Relaxed structures: PdNiSi4

Films of PdNiSi4 with (11-20) faces were cut to different thicknesses. Each has the bulk's composition, and bare surfaces. Indices refer to the conventional cell of the ordered crystal (R-3m). On the cubic axes of the simpler crystal in which Ni and Pd aren't told apart, (11-20) is of the type {110}. The in-plane lattice was held at the bulk's, and all atoms relaxed.

The (11-20) surface of PdNiSi4 (R-3m), 3.9 Å film, relaxed in PBEsol:
12
Lattice="6.86 0.0004 0 -2.2588 6.4325 0 0 0 14.9682" pbc="T T F"
Pd -1.129 3.216 6.359
Ni 3.43 0 6.5
Si 5.747 0.688 6.564
Si 3.331 2.423 6.59
Si 1.271 4.009 6.59
Si -1.146 5.745 6.564
Si 2.4 0.793 8.378
Si -0.016 2.529 8.405
Si 4.617 3.904 8.405
Si 2.201 5.64 8.378
Ni 2.301 3.216 8.468
Pd 0 0 8.61

The (11-20) surface of PdNiSi4 (R-3m), 5.9 Å film, relaxed in PBEsol:
18
Lattice="6.86 0.0004 0 -2.2588 6.4325 0 0 0 16.9364" pbc="T T F"
Si 5.702 0.667 6.37
Si -1.101 5.766 6.37
Si 3.312 2.419 6.504
Si 1.29 4.014 6.504
Ni 3.43 0 6.636
Pd -1.129 3.216 6.563
Pd 0 0 8.468
Si 2.341 0.857 8.468
Si 0.136 2.458 8.468
Ni 2.301 3.216 8.468
Si 4.466 3.975 8.468
Si 2.26 5.576 8.468
Ni 3.43 0 10.301
Si 3.312 2.419 10.432
Pd -1.129 3.216 10.373
Si 1.29 4.014 10.432
Si 5.702 0.667 10.567
Si -1.101 5.766 10.567

The (11-20) surface of PdNiSi4 (R-3m), 7.9 Å film, relaxed in PBEsol:
24
Lattice="6.86 0.0004 0 -2.2588 6.4325 0 0 0 18.9046" pbc="T T F"
Pd -1.129 3.216 6.419
Si 5.755 0.676 6.477
Si 3.3 2.428 6.544
Si 1.301 4.005 6.544
Si -1.154 5.757 6.477
Ni 3.43 0 6.635
Si 0.117 2.449 8.317
Si 4.484 3.984 8.317
Si 2.347 0.846 8.452
Si 2.254 5.587 8.452
Ni 2.301 3.216 8.58
Pd 0 0 8.653
Ni 3.43 0 10.325
Pd -1.129 3.216 10.251
Si 3.383 2.371 10.452
Si 1.218 4.062 10.452
Si 5.614 0.768 10.587
Si -1.013 5.665 10.587
Ni 2.301 3.216 12.27
Si 2.43 0.789 12.361
Si -0.024 2.541 12.427
Si 4.625 3.892 12.427
Si 2.171 5.644 12.361
Pd 0 0 12.486
